Monoclinic Pb2Ge2Se2STe3 from first principles

Pb2Ge2Se2STe3 was derived from Pb2Si2Se3Te3 (Cm; itself made from Sb2Te3 by substitution) by replacing Si by Ge, then replacing 33.3% of the Se by S in an ordered pattern.

Method
We optimised the atoms and lattice with plane-wave LDA, keeping the symmetry. We then ran r2SCAN on the result. For comparison we relaxed it with the machine-learned potential PET-MAD-S 1.6.

Computing times, on virtual CPUs of a shared Intel Xeon (Granite Rapids) server
Method | k-points | One run
LDA | 7×4×7 | 3.3 min on 2 CPUs
r2SCAN | 7×4×7 | 5.1 min on 1 CPU
PET-MAD-S 1.6 | n/a | under 1 s on 1 CPU
One run is the wall time to compute the 10-atom cell from scratch, at fixed geometry with those k-points, plus any analysis of its bands, orbitals and charges, which differs between methods.

A machine-learned potential finds that this structure, once disturbed, distorts and gains at least 52 meV per atom. The density of states is a broadened average over interpolated bands, and can be 20% or more from the value at the Fermi level itself. The formation energy's elemental references include the S8 molecule.

Structure
The crystal is monoclinic (Cm). Its primitive cell in extended XYZ format, in Å:
10
Lattice="0.8291 -3.8785 0 -1.6285 -0.3481 -6.6275 9.1623 3.9864 -0.1512" pbc="T T T"
Ge 6.027 1.288 -5.481
Ge 1.321 0.282 -4.535
S 2.738 0.585 -2.78
Se 8.082 -0.3 -6.574
Se 2.583 -1.476 -5.985
Te 5.719 1.222 -0.686
Te 5.402 -0.873 -3.965
Te -0.165 -2.063 -3.778
Pb 7.864 -0.347 -2.162
Pb 1.845 -1.633 -1.261

Stability
At 0 K, PET-MAD-S 1.6 finds it unstable, with imaginary vibration at the zone centre (down to 48i cm⁻¹).

Properties
Property | Method and value
Formation energy (eV/atom) | LDA gives −0.156, PET-MAD-S 1.6 gives −0.196
Volume per atom (Å³) | LDA gives 25.84, PET-MAD-S 1.6 gives 29.64
Density of states within 0.4 eV of E_F (states/eV per atom) | LDA gives 0.50, r2SCAN gives 0.42

It has no band gap in LDA, and the states at the Fermi level are mainly Te p and Se p.